Relaxed structures: RhNiCuZn

Films of RhNiCuZn with (110) faces were cut to different thicknesses. Each has the bulk's composition, and bare surfaces. The in-plane lattice was held at the bulk's, and all atoms relaxed.

RhNiCuZn (F-43m), relaxed in r2SCAN+rVV10:
{"group": "F-43m", "cell": {"a": 5.781}, "sites": [["Cu", "4c", 0.25, 0.25, 0.25], ["Ni", "4a", 0, 0, 0], ["Rh", "4b", 0, 0, 0.5], ["Zn", "4d", 0.25, 0.25, 0.75]]}

The (110) surface of RhNiCuZn (F-43m), 4.1 Å film, spin-polarized, relaxed in r2SCAN:
8
Lattice="5.8031 0 0 0 4.1034 0 0 0 15.0444" pbc="T T F"
Zn 1.464 0 6.242
Cu 4.328 0 6.332
Rh 5.774 2.052 6.709
Ni 2.942 2.052 6.755
Ni 0.041 0 8.29
Rh 2.872 0 8.335
Cu 1.426 2.052 8.712
Zn 4.365 2.052 8.803

The (110) surface of RhNiCuZn (F-43m), 4.1 Å film, spin-polarized, relaxed in PBEsol:
8
Lattice="5.7826 0 0 0 4.0889 0 0 0 15.0444" pbc="T T F"
Zn 1.478 0 6.238
Cu 4.299 0 6.341
Rh 5.745 2.044 6.696
Ni 2.934 2.044 6.781
Ni 0.043 0 8.263
Rh 2.854 0 8.348
Cu 1.408 2.044 8.703
Zn 4.37 2.044 8.806

The (110) surface of RhNiCuZn (F-43m), 4.1 Å film, spin-polarized, relaxed in r2SCAN+rVV10:
8
Lattice="5.7808 0 0 0 4.0877 0 0 0 15.0444" pbc="T T F"
Zn 1.464 0 6.237
Cu 4.306 0 6.329
Rh 5.753 2.044 6.708
Ni 2.929 2.044 6.76
Ni 0.039 0 8.285
Rh 2.862 0 8.337
Cu 1.416 2.044 8.716
Zn 4.355 2.044 8.807

The (110) surface of RhNiCuZn (F-43m), 6.1 Å film, spin-polarized, relaxed in r2SCAN:
12
Lattice="5.8031 0 0 0 4.1034 0 0 0 17.0889" pbc="T T F"
Zn 1.475 0 6.415
Cu 4.32 0 6.469
Rh 5.782 2.052 6.5
Ni 2.922 2.052 6.665
Ni 0.021 0 8.544
Rh 2.891 0 8.544
Cu 1.391 2.052 8.544
Zn 4.422 2.052 8.544
Ni 2.922 2.052 10.423
Cu 4.32 0 10.62
Rh 5.782 2.052 10.589
Zn 1.475 0 10.674

The (110) surface of RhNiCuZn (F-43m), 6.1 Å film, spin-polarized, relaxed in PBEsol:
12
Lattice="5.7826 0 0 0 4.0889 0 0 0 17.0889" pbc="T T F"
Zn 1.468 0 6.417
Cu 4.31 0 6.48
Rh 5.759 2.044 6.503
Ni 2.91 2.044 6.687
Ni 0.023 0 8.544
Rh 2.877 0 8.544
Cu 1.377 2.044 8.544
Zn 4.416 2.044 8.544
Ni 2.91 2.044 10.402
Cu 4.31 0 10.609
Rh 5.759 2.044 10.586
Zn 1.468 0 10.672

The (110) surface of RhNiCuZn (F-43m), 6.1 Å film, spin-polarized, relaxed in r2SCAN+rVV10:
12
Lattice="5.7808 0 0 0 4.0877 0 0 0 17.0889" pbc="T T F"
Zn 1.472 0 6.414
Cu 4.302 0 6.471
Rh 5.76 2.044 6.504
Ni 2.91 2.044 6.668
Ni 0.021 0 8.544
Rh 2.879 0 8.544
Cu 1.386 2.044 8.544
Zn 4.404 2.044 8.544
Ni 2.91 2.044 10.421
Cu 4.302 0 10.618
Rh 5.76 2.044 10.585
Zn 1.472 0 10.675

The (110) surface of RhNiCuZn (F-43m), 8.2 Å film, spin-polarized, relaxed in r2SCAN:
16
Lattice="5.8031 0 0 0 4.1034 0 0 0 19.1333" pbc="T T F"
Zn 1.417 0 6.272
Cu 4.37 0 6.289
Rh 5.762 2.052 6.641
Ni 2.949 2.052 6.711
Rh 2.916 0 8.299
Ni 5.795 0 8.385
Cu 1.42 2.052 8.682
Zn 4.387 2.052 8.751
Zn 1.485 0 10.382
Cu 4.322 0 10.452
Ni 2.893 2.052 10.749
Rh 0.015 2.052 10.834
Ni 0.047 0 12.422
Rh 2.861 0 12.492
Cu 1.469 2.052 12.844
Zn 4.318 2.052 12.861

The (110) surface of RhNiCuZn (F-43m), 8.2 Å film, spin-polarized, relaxed in PBEsol:
16
Lattice="5.7826 0 0 0 4.0889 0 0 0 19.1333" pbc="T T F"
Zn 1.429 0 6.274
Cu 4.346 0 6.3
Ni 2.931 2.044 6.735
Rh 5.74 2.044 6.653
Rh 2.907 0 8.314
Ni 5.774 0 8.382
Cu 1.42 2.044 8.683
Zn 4.366 2.044 8.755
Zn 1.475 0 10.378
Cu 4.311 0 10.45
Rh 0.016 2.044 10.82
Ni 2.882 2.044 10.751
Ni 0.04 0 12.399
Rh 2.848 0 12.48
Cu 1.455 2.044 12.833
Zn 4.32 2.044 12.859

The (110) surface of RhNiCuZn (F-43m), 8.2 Å film, spin-polarized, relaxed in r2SCAN+rVV10:
16
Lattice="5.7808 0 0 0 4.0877 0 0 0 19.1333" pbc="T T F"
Zn 1.418 0 6.271
Cu 4.349 0 6.295
Rh 5.742 2.044 6.649
Ni 2.934 2.044 6.717
Rh 2.903 0 8.305
Ni 5.774 0 8.386
Cu 1.415 2.044 8.687
Zn 4.368 2.044 8.752
Zn 1.478 0 10.381
Cu 4.306 0 10.446
Ni 2.884 2.044 10.748
Rh 0.012 2.044 10.828
Ni 0.044 0 12.417
Rh 2.852 0 12.484
Cu 1.459 2.044 12.839
Zn 4.308 2.044 12.862

The (110) surface of RhNiCuZn (F-43m), 10.2 Å film, relaxed in r2SCAN:
20
Lattice="5.8031 0 0 0 4.1034 0 0 0 21.1777" pbc="T T F"
Zn 1.451 0 6.385
Cu 4.334 0 6.411
Rh 5.746 2.052 6.554
Ni 2.961 2.052 6.657
Ni 0.004 0 8.513
Rh 2.899 0 8.471
Cu 1.434 2.052 8.531
Zn 4.37 2.052 8.615
Zn 1.481 0 10.589
Cu 4.334 0 10.589
Rh 0.039 2.052 10.589
Ni 2.875 2.052 10.589
Cu 1.434 2.052 12.647
Zn 4.37 2.052 12.562
Ni 0.004 0 12.664
Rh 2.899 0 12.707
Ni 2.961 2.052 14.521
Rh 5.746 2.052 14.624
Zn 1.451 0 14.793
Cu 4.334 0 14.767

The (110) surface of RhNiCuZn (F-43m), 10.2 Å film, relaxed in PBEsol:
20
Lattice="5.7826 0 0 0 4.0889 0 0 0 21.1777" pbc="T T F"
Zn 1.447 0 6.384
Cu 4.322 0 6.421
Rh 5.724 2.044 6.575
Ni 2.95 2.044 6.674
Ni 0.006 0 8.517
Rh 2.887 0 8.472
Cu 1.43 2.044 8.54
Zn 4.352 2.044 8.629
Zn 1.478 0 10.589
Cu 4.318 0 10.589
Rh 0.042 2.044 10.589
Ni 2.862 2.044 10.589
Zn 4.352 2.044 12.549
Cu 1.43 2.044 12.637
Ni 0.006 0 12.661
Rh 2.887 0 12.706
Ni 2.95 2.044 14.503
Rh 5.724 2.044 14.602
Zn 1.447 0 14.794
Cu 4.322 0 14.757

The (110) surface of RhNiCuZn (F-43m), 10.2 Å film, relaxed in r2SCAN+rVV10:
20
Lattice="5.7808 0 0 0 4.0877 0 0 0 21.1777" pbc="T T F"
Zn 1.451 0 6.39
Cu 4.314 0 6.42
Rh 5.726 2.044 6.565
Ni 2.947 2.044 6.666
Ni 0.004 0 8.518
Rh 2.888 0 8.48
Cu 1.429 2.044 8.539
Zn 4.353 2.044 8.62
Zn 1.474 0 10.589
Cu 4.318 0 10.589
Rh 0.037 2.044 10.589
Ni 2.866 2.044 10.589
Cu 1.429 2.044 12.639
Zn 4.353 2.044 12.557
Ni 0.004 0 12.66
Rh 2.888 0 12.698
Ni 2.947 2.044 14.512
Rh 5.726 2.044 14.613
Zn 1.451 0 14.787
Cu 4.314 0 14.758
